Relaxed structures from a DFT study of Si on W's site in WO3 (P21/c)

They can include metastable forms and reference structures, such as a clean host or a free molecule. Learned potentials proposed many of the starting structures, and made any amorphous part.

A periodic cell (O120SiW39, charge -1, atomic moments summing to 0.8 μB), relaxed in r2SCAN:
160
Lattice="5.0934 -10.3897 7.7434 -10.3788 -5.1948 -7.7494 5.4774 -10.3897 -7.7316" pbc="T T T"
O -4.877 -15.392 -13.775
O -6.132 -11.477 -11.589
O -1.073 -16.501 -11.546
O -3.656 -14.6 -11.524
O -0.006 -18.377 -9.909
O -2.606 -17.966 -9.902
W -3.747 -14.207 -9.857
W 1.526 -14.181 -9.924
O -0.011 -13.201 -9.885
O -5.303 -13.222 -9.82
O -2.616 -12.768 -9.809
O -7.492 -10.203 -9.501
W -1.08 -21.971 -9.403
O -2.238 -20.568 -9.425
W -1.074 -16.785 -9.364
O 0.455 -15.797 -9.393
W -6.328 -11.608 -9.391
W -1.097 -11.595 -9.373
O -4.81 -10.599 -9.405
O -2.219 -10.169 -9.412
O -4.83 -15.805 -9.329
O -2.218 -15.38 -9.325
O 1.489 -19.117 -7.77
O 1.493 -13.934 -7.757
O -3.806 -8.733 -7.777
O -1.147 -22.386 -7.69
O -1.132 -17.223 -7.66
O -6.435 -11.968 -7.674
O -1.138 -11.965 -7.657
O 4.149 -11.973 -7.654
O -6.477 -6.792 -7.687
O -3.793 -13.959 -7.636
Si 1.556 -24.659 -6.216
O 2.63 -20.93 -6.069
O -0.01 -20.643 -6.061
W 1.455 -19.537 -6.065
W -3.934 -9.073 -6.056
W 1.447 -9.12 -6.066
O -5.356 -4.988 -6.065
O -2.662 -15.751 -5.959
O 2.617 -15.695 -6
O -0.066 -15.383 -6.049
O 5.203 -15.351 -6.032
W 1.409 -14.319 -6.043
O -2.653 -10.468 -5.998
O 2.772 -10.422 -6.035
O -5.363 -10.193 -6.048
O 0.014 -10.208 -6.047
O -8.003 -5.251 -6.023
W -3.861 -14.375 -5.929
O 2.839 -23.598 -5.664
O 0.384 -23.409 -5.704
W -1.034 -22.257 -5.561
O 5.635 -12.752 -5.567
O -5.023 -7.564 -5.591
O -2.344 -18.34 -5.495
O 2.939 -18.326 -5.539
O 0.341 -18 -5.547
W -1.173 -16.961 -5.505
W 4.115 -16.93 -5.508
O -2.359 -13.114 -5.469
O 2.941 -13.074 -5.5
O -4.962 -12.773 -5.487
O 0.303 -12.77 -5.545
W -6.477 -11.776 -5.514
W -1.233 -11.711 -5.507
W 4.129 -11.72 -5.504
O -7.677 -7.917 -5.528
O -2.372 -7.909 -5.513
O 2.942 -7.915 -5.537
O 0.339 -7.592 -5.545
W -1.183 -6.553 -5.514
W -6.604 -6.444 -5.542
O 1.41 -19.801 -3.904
O 1.384 -14.59 -3.893
O 6.657 -14.576 -3.884
O -3.908 -9.382 -3.903
O 1.415 -9.396 -3.898
O -3.907 -4.213 -3.9
O 3.957 -21.84 -3.832
O -1.164 -16.554 -3.799
O 4.071 -16.538 -3.795
O -3.892 -14.571 -3.805
O -6.544 -11.337 -3.809
O -1.205 -11.291 -3.797
O 4.113 -11.328 -3.785
O -1.205 -6.132 -3.808
W 1.345 -19.378 -2.195
W 6.623 -19.387 -2.193
O -0.186 -18.399 -2.166
O 5.095 -18.385 -2.162
O -2.787 -17.981 -2.198
O 2.495 -17.973 -2.176
O 7.768 -17.975 -2.161
W 1.333 -14.178 -2.183
W 6.623 -14.179 -2.172
O -5.498 -13.165 -2.166
O -0.191 -13.184 -2.167
O 2.495 -12.782 -2.173
O -2.782 -12.724 -2.192
W -3.95 -8.976 -2.197
W 1.343 -8.982 -2.19
O -0.193 -7.99 -2.172
O -2.794 -7.576 -2.181
O 2.497 -7.584 -2.169
W 1.352 -3.797 -2.195
O -2.8 -2.403 -2.167
O 5.089 -13.192 -2.12
O -0.189 -2.815 -2.138
W -3.941 -14.122 -2.046
O 5.536 -20.99 -1.71
O 8.141 -20.578 -1.671
W -1.259 -16.772 -1.651
O -5.032 -15.802 -1.678
O -2.377 -15.378 -1.722
O 2.869 -15.38 -1.665
W -1.269 -11.564 -1.662
O -5.031 -10.578 -1.679
O 0.273 -10.584 -1.676
O -2.418 -10.157 -1.66
O 2.866 -10.183 -1.664
O 0.27 -5.403 -1.658
O -2.422 -4.992 -1.673
W 4.019 -16.782 -1.638
O 0.285 -15.793 -1.644
O 5.548 -15.786 -1.648
W 4.016 -11.587 -1.618
W -1.262 -6.386 -1.644
O -3.918 -13.983 -0.103
O 6.587 -19.129 -0.036
O 6.641 -13.976 -0.005
O 1.306 -13.929 -0.03
O -1.322 -11.996 0.043
O 1.272 -8.774 -0.027
O 1.339 -3.574 -0.045
O 3.948 -17.211 0.067
O 3.92 -12.01 0.087
O -1.335 -6.795 0.064
O 2.435 -15.726 1.698
O 5.051 -15.405 1.683
W 1.241 -14.35 1.676
W 6.585 -14.416 1.701
O 2.408 -10.557 1.717
O -0.284 -10.225 1.733
W 1.21 -9.204 1.682
O 2.407 -5.344 1.723
W 1.253 -3.954 1.671
O 7.779 -15.753 1.766
O 5.006 -10.197 1.771
O 2.718 -13.15 2.23
O 0.097 -12.81 2.186
O 5.422 -12.81 2.197
W -1.449 -11.835 2.186
W 3.93 -11.789 2.245
O 2.735 -7.955 2.189
O 0.136 -7.579 2.19
O 6.462 -14.605 3.838
O 1.205 -9.392 3.826
O 3.864 -11.383 3.953
W 3.841 -11.582 6.103

A periodic cell (O120SiW39, charge +1, atomic moments summing to 0.9 μB), relaxed in r2SCAN:
160
Lattice="5.0934 -10.3897 7.7434 -10.3788 -5.1948 -7.7494 5.4774 -10.3897 -7.7316" pbc="T T T"
O -4.938 -15.417 -13.576
Si -3.425 -14.593 -13.289
O -1.06 -16.543 -11.584
O -3.607 -14.671 -11.642
O -6.306 -11.367 -11.625
O -5.265 -13.204 -9.98
O 0.017 -18.394 -9.924
O -2.583 -17.99 -9.93
W -3.751 -14.183 -9.884
W 1.532 -14.19 -9.941
O 0.013 -13.187 -9.918
O -2.6 -12.802 -9.929
O -2.224 -20.587 -9.452
O 0.465 -15.787 -9.459
O -4.832 -10.6 -9.461
O -7.512 -10.19 -9.488
W -1.072 -21.975 -9.415
W -1.062 -16.796 -9.408
O -4.841 -15.788 -9.43
O -2.225 -15.401 -9.415
W -6.366 -11.581 -9.446
W -1.067 -11.578 -9.407
O -2.233 -10.195 -9.442
O -3.787 -13.936 -7.865
O 1.514 -19.177 -7.775
O 1.484 -13.94 -7.782
O -3.809 -8.755 -7.803
O -1.166 -22.346 -7.684
O -1.087 -17.192 -7.702
O -6.416 -11.994 -7.74
O -1.151 -11.992 -7.703
O 4.205 -11.938 -7.661
O -6.413 -6.819 -7.715
O 0.909 -23.766 -6.687
O -0.08 -20.585 -6.071
W 1.455 -19.596 -6.071
O -2.682 -15.745 -6.108
O 5.214 -15.414 -6.054
W -3.86 -14.39 -6.148
O 2.688 -10.531 -6.05
O -5.344 -10.188 -6.057
W 1.45 -9.186 -6.075
W -3.903 -9.096 -6.082
O -7.932 -5.363 -6.133
O -5.319 -5.012 -6.065
O 2.573 -21.042 -6.042
O 2.576 -15.773 -6.026
O -0.045 -15.382 -5.996
W 1.478 -14.162 -6.04
O -2.664 -10.519 -6.037
O -0.043 -10.202 -6.034
O 0.378 -23.16 -5.609
W -1.425 -21.971 -5.62
O 2.972 -18.415 -5.553
O -2.331 -18.321 -5.617
O -2.361 -13.164 -5.582
O 2.948 -13.137 -5.616
O -4.916 -12.776 -5.625
O 0.303 -12.761 -5.578
W -6.462 -11.812 -5.556
O -7.624 -7.987 -5.558
O 2.987 -7.973 -5.575
O -2.311 -7.935 -5.582
O -4.949 -7.569 -5.588
O 0.399 -7.572 -5.559
W -6.533 -6.546 -5.562
O 0.368 -18.001 -5.541
W -1.082 -16.904 -5.545
W 3.957 -16.88 -5.543
O 5.609 -12.845 -5.525
W -1.281 -11.723 -5.534
W 4.268 -11.617 -5.524
W -1.126 -6.56 -5.535
O 2.931 -23.72 -5.44
O -3.92 -14.636 -4.022
O 1.4 -19.806 -3.919
O 1.42 -14.577 -3.905
O 6.684 -14.613 -3.907
O -3.874 -9.391 -3.926
O 1.407 -9.418 -3.912
O -3.869 -4.188 -3.918
O 4.027 -21.801 -3.828
O -1.247 -16.544 -3.825
O 4.013 -16.542 -3.822
O -6.485 -11.432 -3.832
O -1.29 -11.39 -3.811
O 4.054 -11.366 -3.801
O -1.202 -6.164 -3.823
W -3.953 -14.262 -2.328
W 1.335 -19.377 -2.214
W 6.62 -19.372 -2.202
O -0.19 -18.374 -2.196
O 5.102 -18.375 -2.183
O -2.798 -17.973 -2.168
O 2.502 -17.991 -2.173
O 7.799 -17.995 -2.173
W 1.34 -14.186 -2.197
W 6.618 -14.179 -2.206
O -0.197 -13.197 -2.185
O 5.096 -13.183 -2.183
O 2.494 -12.784 -2.168
W -3.93 -8.995 -2.217
W 1.333 -8.999 -2.206
O -0.188 -8 -2.192
O -2.777 -7.601 -2.184
O 2.496 -7.606 -2.189
W 1.325 -3.783 -2.207
O -0.19 -2.771 -2.165
O -2.77 -2.39 -2.151
O -5.439 -13.233 -2.097
O -2.821 -12.858 -2.122
O 5.553 -20.983 -1.694
O 8.147 -20.574 -1.662
W -1.277 -16.786 -1.671
W 4.022 -16.778 -1.653
O -5.005 -15.756 -1.655
O 0.236 -15.773 -1.69
O 5.546 -15.781 -1.693
O 2.85 -15.394 -1.669
O -5.024 -10.605 -1.709
O 0.231 -10.613 -1.687
O -2.442 -10.229 -1.686
O 2.847 -10.193 -1.667
W -1.261 -6.391 -1.67
O 0.271 -5.393 -1.698
O -2.417 -4.995 -1.69
O -2.472 -15.377 -1.647
W -1.277 -11.621 -1.645
W 4 -11.593 -1.646
O 6.551 -13.896 -0.057
O 6.582 -19.165 -0.042
O 1.318 -13.943 -0.044
O 1.224 -8.767 -0.049
O -1.333 -6.808 0.036
O 1.305 -3.589 -0.042
O 3.998 -17.186 0.053
O -1.36 -12.054 0.065
O 3.924 -11.995 0.062
O 4.988 -10.147 1.617
O 2.46 -15.737 1.681
O 7.599 -15.71 1.735
O 5.031 -15.314 1.718
W 1.262 -14.385 1.659
W 6.406 -14.09 1.685
O 2.35 -10.537 1.724
O -0.313 -10.219 1.71
W 1.06 -9.06 1.679
O 2.433 -5.387 1.696
W 1.242 -4.015 1.663
O 5.411 -12.645 2.146
O 2.759 -7.991 2.144
O 2.762 -13.147 2.236
O 0.139 -12.798 2.171
W -1.432 -11.889 2.212
W 3.725 -11.628 2.207
O 0.127 -7.555 2.166
O 6.468 -14.517 3.818
O 1.195 -9.388 3.82
O 3.852 -11.275 3.927
W 3.814 -11.582 6.098

A periodic cell (O48SiW15, charge +1, net moment 1 μB), relaxed in HSE06:
64
Lattice="0 -10.3897 0 10.5708 0 0.0118 5.0934 -5.1948 7.7434" pbc="T T T"
O 9.246 -6.803 0.029
O 4.019 -6.759 0.075
O 9.361 -1.497 0.053
O 0.709 -8.296 0.852
O 2.463 -10.418 1.622
W 6.587 -9.214 1.635
W 1.296 -4.036 1.643
W 6.415 -3.742 1.645
O 7.846 -10.499 1.738
O 5.113 -10.255 1.676
O 7.724 -5.268 1.698
O 10.458 -5.202 1.654
O 2.557 -5.33 1.752
O 5.142 -5.033 1.778
O 10.556 -10.333 2.026
O 10.747 -7.825 1.979
O 7.969 -2.696 1.998
O 8.034 -7.927 2.125
O 5.429 -7.671 2.118
W 8.993 -6.401 2.097
O 2.675 -2.682 2.134
O 10.641 -2.599 2.142
O 5.318 -2.367 2.085
W 9.331 -11.719 2.225
W 3.758 -11.632 2.155
Si 11.965 -9.316 2.217
O 2.69 -7.998 2.248
W 3.926 -6.67 2.221
O 6.565 -4.1 3.732
O 6.495 -9.4 3.814
O 9.203 -6.211 3.823
O 11.785 -4.226 3.826
O 9.112 -11.575 3.949
O 3.813 -11.341 3.866
O 11.917 -9.384 3.874
O 3.957 -6.268 3.926
W 6.454 -3.825 5.419
O 12.936 -12.858 5.539
W 6.497 -9.036 5.514
O 10.262 -7.972 5.524
O 7.673 -7.675 5.525
W 11.766 -3.837 5.522
O 4.967 -13.186 5.572
O 10.248 -13.206 5.627
W 11.757 -8.963 5.629
O 5 -7.969 5.628
O 12.957 -7.652 5.664
O 7.6 -12.904 5.797
O 5.297 -10.578 5.995
O 10.598 -10.571 5.985
O 7.915 -10.309 5.986
W 9.12 -6.4 6.035
O 10.611 -5.394 6.007
O 7.902 -5.061 5.97
O 13.246 -5.084 5.981
W 9.164 -11.638 6.101
W 14.402 -11.609 6.067
O 13.19 -10.276 6.066
W 14.492 -6.397 6.09
O 5.39 -5.301 6.075
O 11.585 -8.794 7.629
O 11.746 -14.056 7.673
O 6.46 -8.874 7.685
O 9.032 -6.765 7.729

A periodic cell (O48SiW15), relaxed in HSE06:
64
Lattice="0 -10.3897 0 10.5708 0 0.0118 5.0934 -5.1948 7.7434" pbc="T T T"
O 9.332 -1.511 0.046
O 4.018 -6.754 0.071
O 0.786 -8.349 0.733
W 6.575 -9.208 1.63
O 10.468 -5.171 1.618
W 1.288 -4.029 1.63
W 6.449 -3.764 1.636
O 7.806 -10.524 1.738
O 2.42 -10.385 1.712
O 5.092 -10.253 1.652
O 2.582 -5.299 1.76
O 7.808 -5.306 1.752
O 5.192 -5.067 1.764
O 10.494 -10.34 2.038
O 10.758 -7.77 1.973
O 7.975 -2.719 2.026
O 5.307 -2.401 2.012
W 3.734 -11.605 2.138
Si 11.855 -9.205 2.129
O 8.009 -7.955 2.14
O 5.432 -7.68 2.12
W 9.074 -6.494 2.103
O 2.663 -2.662 2.137
O 10.642 -2.589 2.139
W 9.322 -11.714 2.233
W 3.932 -6.653 2.235
O 2.726 -7.954 2.283
O 6.473 -9.419 3.821
O 11.845 -9.312 3.833
O 9.288 -6.287 3.83
O 11.768 -4.232 3.825
O 6.534 -4.092 3.756
O 3.862 -11.359 3.858
O 3.99 -6.231 3.945
O 9.09 -11.585 3.964
W 6.44 -3.821 5.443
O 12.915 -12.852 5.519
W 6.492 -9.033 5.516
O 7.665 -7.67 5.497
W 11.756 -3.834 5.519
O 4.938 -13.19 5.555
O 10.23 -13.219 5.63
W 11.766 -8.971 5.59
O 4.992 -7.972 5.631
O 10.248 -7.993 5.594
O 12.95 -7.641 5.633
O 7.585 -12.894 5.797
O 7.912 -5.061 5.919
W 14.409 -11.616 6.044
O 5.3 -10.579 6.013
O 10.603 -10.583 5.967
O 7.919 -10.298 5.988
O 13.193 -10.273 5.988
W 9.123 -6.407 6.023
O 10.614 -5.402 6.019
O 13.243 -5.074 5.981
W 9.159 -11.635 6.098
W 14.483 -6.394 6.084
O 5.39 -5.307 6.101
O 11.659 -8.841 7.622
O 11.746 -14.05 7.666
O 14.305 -11.998 7.742
O 6.479 -8.853 7.67
O 8.976 -6.734 7.723

A periodic cell (O48SiW15, charge -1, net moment 1 μB), relaxed in HSE06:
64
Lattice="0 -10.3897 0 10.5708 0 0.0118 5.0934 -5.1948 7.7434" pbc="T T T"
O 4.037 -6.737 0.04
O 9.147 -6.698 0.041
O 3.869 -1.512 0.034
O 6.547 -3.799 0.055
O 9.358 -1.479 0.066
Si 1.319 -9.07 1.56
W 1.275 -3.961 1.645
O 7.866 -10.468 1.718
O 5.192 -10.338 1.683
W 6.552 -9.156 1.661
O 2.556 -5.255 1.687
O 10.477 -5.153 1.68
O 2.518 -10.358 1.809
O 10.629 -10.242 1.802
W 6.455 -3.981 1.789
O 10.65 -7.815 1.938
O 5.125 -5.209 1.892
O 2.547 -7.918 1.956
O 7.88 -5.171 1.958
O 7.925 -7.851 2.147
O 7.937 -2.576 2.141
O 5.285 -2.506 2.083
W 3.785 -11.63 2.171
W 9.423 -11.512 2.174
O 5.279 -7.782 2.16
W 3.82 -6.664 2.179
W 9.292 -6.628 2.17
O 2.594 -2.642 2.16
O 10.531 -2.568 2.155
O 6.51 -9.41 3.831
O 11.78 -4.208 3.827
O 3.908 -11.397 3.898
O 9.242 -11.326 3.898
O 11.795 -9.204 3.863
O 3.708 -6.388 3.896
O 9.382 -6.371 3.895
O 6.464 -4.028 3.947
W 6.457 -8.998 5.525
O 7.612 -7.633 5.545
W 11.736 -3.809 5.523
O 10.209 -13.205 5.584
O 12.884 -12.824 5.561
W 11.74 -9.021 5.569
O 4.927 -8.015 5.59
W 6.46 -14.17 5.707
O 4.894 -13.169 5.69
O 7.63 -12.776 5.656
O 10.19 -8.036 5.734
O 12.878 -7.628 5.792
O 13.216 -10.244 5.945
O 5.307 -5.42 5.889
O 7.973 -5.073 5.872
O 5.335 -10.575 6.05
O 10.644 -10.615 5.972
O 7.952 -10.223 6.029
O 13.223 -5.032 6.012
W 9.13 -11.601 6.069
W 14.426 -11.605 6.072
W 9.156 -6.423 6.065
W 14.4 -6.414 6.08
O 10.637 -5.39 6.06
O 6.43 -14.165 7.655
O 11.693 -13.996 7.701
O 6.404 -8.783 7.687

A periodic cell (O48SiW15, charge -2), relaxed in HSE06:
64
Lattice="0 -10.3897 0 10.5708 0 0.0118 5.0934 -5.1948 7.7434" pbc="T T T"
O 4.063 -6.714 0.032
O 9.161 -6.714 0.032
O 3.883 -1.543 0.02
O 9.336 -1.528 0.033
O 6.574 -3.748 0.061
Si 1.276 -9.166 1.616
W 6.55 -9.147 1.638
W 1.268 -3.95 1.637
O 7.85 -10.4 1.678
O 5.146 -10.278 1.665
O 2.533 -5.271 1.672
O 10.455 -5.136 1.676
O 2.482 -10.413 1.808
O 10.536 -10.292 1.816
W 6.546 -3.948 1.798
O 7.851 -5.239 1.921
O 5.137 -5.122 1.908
O 2.584 -7.939 1.971
O 10.657 -7.812 1.979
O 7.979 -2.575 2.116
O 5.286 -2.449 2.105
W 3.814 -11.667 2.182
W 9.303 -11.655 2.187
O 7.941 -7.855 2.171
O 5.315 -7.715 2.166
W 3.833 -6.645 2.17
W 9.293 -6.64 2.178
O 2.648 -2.691 2.168
O 10.64 -2.538 2.169
O 6.5 -9.416 3.827
O 11.801 -9.234 3.831
O 11.783 -4.232 3.84
O 3.902 -11.384 3.912
O 9.175 -11.382 3.918
O 3.715 -6.355 3.892
O 9.369 -6.335 3.901
O 6.508 -4.01 3.987
O 12.881 -12.813 5.547
W 6.461 -8.997 5.518
W 11.736 -9.015 5.537
O 7.609 -7.623 5.526
W 11.741 -3.808 5.529
O 10.205 -13.207 5.572
O 4.922 -8.021 5.569
O 4.884 -13.174 5.688
O 7.616 -12.766 5.725
O 10.194 -8.04 5.692
O 12.869 -7.623 5.728
W 6.447 -14.163 5.751
O 5.316 -5.429 5.903
O 7.982 -5.063 5.913
O 5.339 -10.578 6.05
O 10.653 -10.607 5.96
O 7.959 -10.208 6.024
O 13.218 -10.23 5.962
O 13.227 -5.028 6.023
W 9.137 -11.597 6.055
W 14.42 -11.596 6.063
W 9.152 -6.414 6.058
W 14.405 -6.418 6.059
O 10.644 -5.395 6.071
O 6.402 -14.177 7.687
O 11.683 -13.95 7.679
O 6.403 -8.774 7.674

A periodic cell (O48SiW15, charge -1, net moment 1 μB), relaxed in HSE06:
64
Lattice="0 -10.3897 0 10.5708 0 0.0118 5.0934 -5.1948 7.7434" pbc="T T T"
O 3.982 -6.764 0.048
O 9.18 -6.765 0.032
O 3.835 -1.504 0.029
O 6.611 -3.698 0.114
O 9.333 -1.515 0.057
Si 1.316 -9.12 1.5
W 6.557 -9.178 1.647
W 1.252 -3.978 1.647
O 5.198 -10.351 1.664
O 7.891 -10.413 1.679
O 2.474 -5.343 1.705
O 10.424 -5.143 1.677
O 2.541 -10.29 1.779
O 10.613 -10.273 1.764
O 10.696 -7.831 1.942
O 7.858 -5.253 1.916
O 5.141 -5.137 1.887
W 6.739 -3.824 1.854
O 2.516 -7.983 2.004
O 2.567 -2.642 2.14
O 5.214 -2.497 2.122
W 3.828 -11.684 2.18
W 9.411 -11.547 2.176
O 7.928 -7.861 2.17
O 5.234 -7.798 2.159
W 9.308 -6.67 2.167
W 4.013 -6.455 2.172
O 7.955 -2.551 2.172
O 10.571 -2.558 2.161
O 6.495 -9.422 3.818
O 11.767 -4.224 3.834
O 3.866 -11.377 3.902
O 9.249 -11.315 3.898
O 11.735 -9.3 3.939
O 9.39 -6.382 3.884
O 3.769 -6.311 3.894
O 6.468 -4.055 3.908
O 12.87 -12.821 5.55
W 6.448 -9.005 5.511
O 7.6 -7.639 5.531
W 11.727 -3.81 5.528
O 4.881 -13.179 5.626
O 10.197 -13.199 5.575
O 7.613 -12.779 5.617
W 11.726 -9.015 5.614
O 4.919 -8.023 5.582
W 6.441 -14.159 5.684
O 12.876 -7.62 5.734
O 10.177 -8.031 5.762
O 7.96 -5.072 5.845
O 5.304 -5.425 5.907
O 5.324 -10.589 6.041
O 7.938 -10.231 6.02
O 13.209 -10.245 6.022
O 13.213 -5.033 6.025
W 9.123 -11.604 6.08
W 14.41 -11.605 6.066
O 10.623 -10.609 6.079
W 9.138 -6.415 6.064
W 14.393 -6.415 6.071
O 10.621 -5.386 6.074
O 6.414 -14.146 7.604
O 11.679 -13.964 7.696
O 6.396 -8.812 7.687

A periodic cell (O48SiW15, charge +2), relaxed in HSE06:
64
Lattice="0 -10.3897 0 10.5708 0 0.0118 5.0934 -5.1948 7.7434" pbc="T T T"
O 4.035 -1.651 0.029
O 9.3 -1.47 0.042
O 9.242 -6.711 0.084
O 10.296 -8.663 1.026
O 10.873 -9.851 1.507
W 6.554 -9.154 1.641
O 7.733 -5.239 1.647
W 6.407 -3.967 1.614
W 1.23 -3.927 1.647
O 5.264 -10.373 1.684
O 2.443 -5.355 1.747
O 5.037 -5.085 1.67
O 10.364 -5.009 1.726
O 2.666 -10.562 1.752
O 8.021 -10.363 1.762
O 2.544 -8.015 2.012
O 5.26 -7.733 1.992
O 10.804 -2.306 2.012
O 10.464 -7.769 2.1
W 3.795 -6.63 2.114
O 8.055 -2.745 2.119
W 3.943 -11.819 2.242
W 9.167 -11.804 2.155
O 7.851 -7.765 2.204
W 9.054 -6.437 2.204
O 2.825 -2.817 2.181
O 5.518 -2.445 2.176
Si 1.74 -9.382 2.301
O 6.502 -4.246 3.728
O 6.468 -9.34 3.8
O 3.859 -6.366 3.83
O 11.751 -4.133 3.807
O 3.956 -11.466 3.939
O 9.271 -11.462 3.861
O 11.942 -9.492 3.875
O 9.175 -6.121 3.905
W 6.505 -3.85 5.405
O 7.688 -12.904 5.525
W 6.486 -9.012 5.506
O 10.272 -7.959 5.509
W 11.785 -3.812 5.516
O 10.291 -13.163 5.639
O 12.997 -12.87 5.575
W 11.74 -8.977 5.63
O 4.966 -7.979 5.626
O 12.938 -7.674 5.638
O 7.661 -7.638 5.558
O 5.067 -13.21 5.726
O 7.925 -10.284 5.896
O 13.226 -5.105 5.91
W 9.154 -11.617 6.025
O 5.333 -10.559 6.017
O 10.611 -10.552 6.027
O 5.362 -5.353 5.992
O 10.589 -5.359 6.027
W 14.429 -11.591 6.116
O 13.219 -10.268 6.066
W 9.119 -6.39 6.102
W 14.479 -6.408 6.064
O 7.878 -5.04 6.146
O 11.61 -8.78 7.644
O 11.782 -14.058 7.679
O 8.992 -11.942 7.731
O 6.469 -8.851 7.682

A periodic cell (O48SiW15, charge +1, net moment 1 μB), relaxed in DD-RSH-CAM:
64
Lattice="0 -10.3897 0 10.5708 0 0.0118 5.0934 -5.1948 7.7434" pbc="T T T"
O 9.273 -6.734 0.029
O 9.361 -1.407 0.043
O 4.006 -6.675 0.063
O 0.654 -8.358 0.894
W 6.589 -9.221 1.644
W 1.301 -4.043 1.649
W 6.413 -3.752 1.638
O 2.496 -10.373 1.672
O 5.158 -10.3 1.734
O 10.523 -5.261 1.715
O 7.893 -10.442 1.814
O 2.607 -5.277 1.816
O 7.8 -5.192 1.753
O 5.211 -5.074 1.812
O 7.919 -2.628 1.941
O 10.688 -7.883 1.982
O 5.375 -7.714 2.049
O 5.256 -2.42 2.007
W 3.753 -11.635 2.148
O 10.596 -10.39 2.084
O 7.977 -7.859 2.051
W 9.001 -6.393 2.1
O 10.581 -2.651 2.068
O 2.62 -2.631 2.076
W 9.331 -11.732 2.225
Si 11.957 -9.326 2.245
O 2.648 -7.96 2.205
W 3.913 -6.683 2.212
O 6.565 -3.997 3.727
O 6.486 -9.313 3.822
O 9.197 -6.288 3.818
O 11.776 -4.136 3.835
O 9.12 -11.67 3.938
O 3.812 -11.415 3.853
O 11.92 -9.316 3.88
O 3.973 -6.343 3.913
W 6.463 -3.808 5.412
W 6.501 -9.034 5.52
W 11.772 -3.835 5.533
O 5.021 -13.136 5.614
O 12.987 -12.915 5.609
W 11.77 -8.958 5.642
O 10.321 -7.925 5.572
O 7.724 -7.734 5.588
O 10.303 -13.16 5.691
O 5.054 -7.922 5.69
O 13.009 -7.707 5.718
O 7.65 -12.963 5.849
O 5.241 -10.527 5.944
O 10.54 -10.524 5.933
O 7.861 -10.37 5.917
O 7.853 -5.115 5.892
O 13.205 -5.141 5.916
O 13.141 -10.336 6.018
W 9.111 -6.395 6.02
O 5.346 -5.252 6.017
O 10.56 -5.35 5.951
W 9.162 -11.63 6.093
W 14.4 -11.608 6.066
W 14.498 -6.387 6.084
O 11.597 -8.869 7.627
O 11.75 -14.155 7.682
O 6.467 -8.963 7.694
O 9.027 -6.678 7.714

A periodic cell (O48SiW15), relaxed in DD-RSH-CAM:
64
Lattice="0 -10.3897 0 10.5708 0 0.0118 5.0934 -5.1948 7.7434" pbc="T T T"
O 9.336 -1.422 0.038
O 4.014 -6.666 0.058
O 0.729 -8.418 0.764
W 6.577 -9.215 1.639
W 1.297 -4.037 1.637
W 6.439 -3.765 1.629
O 5.132 -10.297 1.706
O 10.538 -5.233 1.68
O 7.845 -10.476 1.815
O 2.444 -10.336 1.773
O 2.638 -5.238 1.82
O 7.876 -5.245 1.797
O 5.258 -5.106 1.808
O 5.249 -2.45 1.933
O 10.701 -7.845 1.978
O 7.926 -2.661 1.96
W 3.723 -11.595 2.13
O 10.527 -10.395 2.107
O 7.958 -7.893 2.071
O 5.379 -7.724 2.051
W 9.076 -6.487 2.106
O 2.611 -2.606 2.074
O 10.586 -2.639 2.067
W 9.321 -11.729 2.234
Si 11.832 -9.207 2.163
O 2.682 -7.902 2.234
W 3.924 -6.656 2.227
O 6.539 -3.988 3.747
O 3.861 -11.431 3.841
O 6.462 -9.336 3.829
O 11.851 -9.247 3.845
O 9.275 -6.357 3.825
O 11.763 -4.143 3.833
O 4.005 -6.305 3.935
O 9.094 -11.687 3.954
W 6.45 -3.805 5.431
W 6.496 -9.033 5.523
W 11.765 -3.834 5.529
O 4.994 -13.141 5.596
O 12.967 -12.907 5.587
W 11.778 -8.966 5.605
O 10.307 -7.944 5.645
O 7.716 -7.729 5.559
O 10.288 -13.174 5.692
O 5.046 -7.926 5.693
O 13.004 -7.696 5.691
O 7.866 -5.114 5.835
O 7.635 -12.955 5.856
O 10.545 -10.536 5.913
O 7.865 -10.359 5.92
O 13.145 -10.333 5.942
O 13.206 -5.128 5.919
W 14.408 -11.615 6.044
O 5.247 -10.529 5.964
W 9.115 -6.402 6.008
O 10.566 -5.358 5.961
O 5.352 -5.26 6.041
W 9.158 -11.629 6.089
W 14.49 -6.385 6.08
O 11.664 -8.92 7.621
O 11.753 -14.146 7.676
O 14.332 -11.93 7.741
O 6.485 -8.94 7.679
O 8.969 -6.64 7.708

A periodic cell (O48SiW15, charge -1, net moment 1 μB), relaxed in DD-RSH-CAM:
64
Lattice="0 -10.3897 0 10.5708 0 0.0118 5.0934 -5.1948 7.7434" pbc="T T T"
O 9.229 -6.679 0.03
O 4.049 -6.612 0.042
O 9.336 -1.431 0.028
O 6.634 -3.854 0.083
O 3.871 -1.389 0.059
Si 1.191 -9.088 1.521
W 6.554 -9.17 1.667
O 10.568 -5.229 1.75
W 1.276 -3.977 1.652
O 5.188 -10.396 1.773
O 7.868 -10.379 1.762
O 2.426 -10.269 1.838
O 10.544 -10.32 1.833
O 2.647 -5.167 1.768
W 6.672 -4.024 1.802
O 2.521 -7.853 1.897
O 10.628 -7.886 1.926
O 7.988 -5.246 1.945
O 5.251 -5.141 1.973
O 5.256 -7.775 2.074
O 7.908 -7.83 2.09
O 2.626 -2.58 2.079
O 10.584 -2.592 2.08
O 5.225 -2.535 2.09
O 7.898 -2.543 2.061
W 9.326 -11.649 2.171
W 3.666 -11.504 2.167
W 3.814 -6.655 2.159
W 9.3 -6.681 2.175
O 6.489 -9.311 3.828
O 11.789 -4.107 3.833
O 9.204 -11.474 3.889
O 3.809 -11.383 3.886
O 11.756 -9.155 3.909
O 3.732 -6.45 3.876
O 9.375 -6.471 3.885
O 6.563 -3.972 3.953
W 6.464 -8.994 5.528
W 11.741 -3.805 5.533
O 10.255 -13.16 5.643
O 4.946 -13.111 5.64
O 12.928 -12.872 5.646
W 11.747 -9.012 5.594
O 4.988 -7.962 5.639
O 7.668 -7.685 5.617
W 6.457 -14.171 5.699
O 7.674 -12.84 5.769
O 10.248 -7.979 5.85
O 12.94 -7.68 5.795
O 5.247 -5.358 5.83
O 7.919 -5.131 5.846
O 10.587 -10.559 5.931
O 7.901 -10.28 5.943
O 13.166 -10.3 5.946
O 5.285 -10.529 5.98
O 10.578 -5.347 5.988
O 13.16 -5.089 5.956
W 9.132 -11.595 6.067
W 14.424 -11.601 6.067
W 9.142 -6.415 6.086
W 14.396 -6.408 6.056
O 6.366 -14.214 7.643
O 11.66 -14.086 7.708
O 6.416 -8.89 7.691
